Computed properties of Ba3Pb2SnS6 (C2)

Ba3Pb2SnS6 was modelled from Ba5SnS6 (C2/m) by replacing 40% of the Ba by Pb in an ordered pattern.

Method
The geometry is from HSE06 (our DFT code, 420 eV cutoff) under symmetry constraints. Values from r2SCAN (our DFT code) and the machine-learned potential PET-MAD-S 1.6 follow a separate relaxation.

Computing times, on virtual CPUs of a shared AMD EPYC server
Method | k-points | One run
HSE06 (our DFT code) | 2×2×2 | 57 s on 1 CPU
r2SCAN (our DFT code) | 4×4×4 | 2 min on 1 CPU
SCAN (VASP) | 4×4×4 | not given
ωB97X (VASP) | 2×2×2 | not given
PET-MAD-S 1.6 | n/a | under 1 s on 1 CPU
One run is the wall time to compute the 12-atom cell from scratch, at fixed geometry with those k-points, plus any analysis of its bands, orbitals and charges, which differs between methods. Semilocal runs correct the energies, forces and stresses of HSE06 (our DFT code) for a coarse k-mesh, and a single run's time leaves them out.

Spin-orbit coupling is left out of the properties listed below, though the crystal holds Pb. The formation energy's elemental references include the S8 molecule. The HSE06 k-mesh is coarse, which can put its gap about 0.05 eV off.

Properties
Property | Method and value
Band gap (eV) | HSE06 gives 2.57, r2SCAN gives 2.23
Formation energy (eV/atom) | HSE06 gives −1.396, r2SCAN gives −1.508, PET-MAD-S 1.6 gives −1.529
Volume per atom (Å³) | HSE06 gives 30.03, r2SCAN gives 30.16, PET-MAD-S 1.6 gives 30.22
Harmonic-mean electron mass (m_e) | r2SCAN gives 0.493

In HSE06 the gap is nearly direct. ωB97X typically makes a semiconductor's gap 4.2 eV too wide. The hybrid ωB97X in the program VASP disagrees on the band gap, giving 6.63 eV.

Stability
At 0 K, HSE06 finds it unstable, with imaginary vibration at the zone centre (down to 41i cm⁻¹), though PBEsol in our DFT code finds no imaginary vibration at the zone centre.

Structure
data_Ba3Pb2SnS6
_symmetry_space_group_name_H-M 'C2'
_symmetry_Int_Tables_number 5
_cell_length_a 7.606
_cell_length_b 13.279
_cell_length_c 7.558
_cell_angle_alpha 90
_cell_angle_beta 109.23
_cell_angle_gamma 90
loop_
_atom_site_label
_atom_site_fract_x
_atom_site_fract_y
_atom_site_fract_z
S1 0.2547 0.4942 0.2695
S2 0.2283 0.8222 0.2331
S3 0.2719 0.1602 0.2629
Sn1 0 0.5251 0.5
Ba1 0 0.9962 0
Ba2 0 0.3363 0
Pb1 0 0.6768 0
Ba3 0 0.1683 0.5
Pb2 0 0.8441 0.5